Tetragonal Ba2CoKN from first principles

This crystal was modelled from Ba2CoAgN (P4/mmm) by replacing Ag by K.

Method
Our DFT code relaxed the cell in r2SCAN, with our DFT code's soft PAW datasets, plane waves to 500 eV, Gaussian smearing of 0.1 eV. A copy was also relaxed with the hybrid HSE06 (our DFT code), PBEsol (our DFT code) and the machine-learned potential PET-OMat-S.

Computing times, on virtual CPUs of a shared AMD EPYC server
Method | k-points | One run
r2SCAN (our DFT code) | 6×6×9 | 51 s on 1 CPU
r2SCAN (VASP) | 6×6×9 | not given
PBEsol (our DFT code) | 6×6×9 | 36 s on 1 CPU
r2SCAN+rVV10 (our DFT code) | 6×6×9 | 42 s on 2 CPUs
HSE06 (our DFT code) | 5×5×7 | 54 s on 2 CPUs
PET-OMat-S | n/a | under 1 s on 1 CPU
One run is the wall time to compute the 5-atom cell from scratch, at fixed geometry with those k-points, plus any analysis of its bands, orbitals and charges, which differs between methods.

The properties listed below are for a state with no moment on Co. HSE06 tends to make a metal's bands too wide and its moments too large, so a GGA is often nearer to measurement. The density of states is a broadened average over interpolated bands, and can be 20% or more from the value at the Fermi level itself.

Structure
The crystal is tetragonal (P4/mmm). Its primitive cell in POSCAR format:
Ba2CoKN
1.0
6.0666 0 0
0 6.0666 0
0 0 3.6148
N Co K Ba
1 1 1 2
Direct
0 0 0.5
0 0 0
0.5 0.5 0
0 0.5 0.5
0.5 0 0.5

Properties
Formation energy (eV/atom): r2SCAN gives 0.182, HSE06 gives 0.395, PBEsol gives 0.076, PET-OMat-S gives 0.143
Volume per atom (Å³): r2SCAN gives 26.61, HSE06 gives 27.13, PBEsol gives 25.53, PET-OMat-S gives 27.65
Bulk modulus (GPa): PET-OMat-S gives 36
Density of states at E_F (states/eV per atom): r2SCAN gives 0.66, HSE06 gives 0.52, PBEsol gives 0.72
Highest phonon at Γ (cm⁻¹): HSE06 gives 552, PBEsol gives 635, PET-OMat-S gives 592

It has no band gap in r2SCAN. It has none in HSE06 either. LDA in the program VASP disagrees on the formation energy, giving −0.085 eV/atom. PBEsol+DMFT in the program w2dynamics has no result, as its self-consistent loop didn't settle.

Stability
At 0 K, r2SCAN finds almost no stiffness against one strain. In r2SCAN it is unstable against its elements.